Lu5ScHf2N8 (Immm)

Lu5ScHf2N8 was built from Sc3HfN4 (Cmmm) by replacing 83.3% of the Sc by Lu in an ordered pattern.

How was it computed?
VASP relaxed the cell in r2SCAN, with PBE PAW potentials (N, Sc_sv, Lu, Hf_pv), a 520 eV cutoff, Gaussian smearing of 0.1 eV. A copy was also relaxed with PBEsol (VASP) and the machine-learned potential PET-OMat-S.

Computing times, on virtual CPUs of a shared Intel Xeon server
Method | k-points | One run
r2SCAN (VASP) | 6×6×6 | 6.4 min on 16 CPUs
PBEsol (VASP) | 6×6×6 | 2.5 min on 16 CPUs
PET-OMat-S | n/a | under 1 s on 1 CPU
One run is the wall time to compute the 16-atom cell from scratch, at fixed geometry with those k-points, plus any analysis of its bands, orbitals and charges, which differs between methods.

The density of states is a broadened average over interpolated bands, and can be 20% or more from the value at the Fermi level itself.

Where are the atoms?
The crystal is orthorhombic (Immm). Its primitive cell in POSCAR format:
Lu5ScHf2N8
1.0
6.5722 0 0
3.2861 3.2937 -4.6454
3.2861 3.2937 4.6454
N Lu Sc Hf
8 5 1 2
Direct
0.992 0.26 0.26
0.4881 0.26 0.26
0.5119 0.74 0.74
0.008 0.74 0.74
0.5 0.7447 0.2553
0 0.7428 0.2572
0.5 0.2553 0.7447
0 0.2572 0.7428
0 0 0
0 0 0.5
0.5 0 0.5
0 0.5 0
0.5 0.5 0
0.5 0 0
0.5 0.5 0.5
0 0.5 0.5

What does the calculation predict?
Property | r2SCAN | PBEsol | PET-OMat-S
Formation energy (eV/atom) | −2.117 | −2.018 | −1.944
Volume per atom (Å³) | 12.57 | 12.29 | 12.65
Bulk modulus (GPa) | n/a | n/a | 201
Density of states within 0.4 eV of E_F (states/eV per atom) | 0.15 | 0.15 | n/a

It has no band gap in r2SCAN.

What is known of its stability?
At 0 K, PET-OMat-S finds no imaginary vibration at the zone centre. Its r2SCAN energy of mixing from Sc3HfN4 and Lu3HfN4 in the Cmmm structure is +16 meV/atom.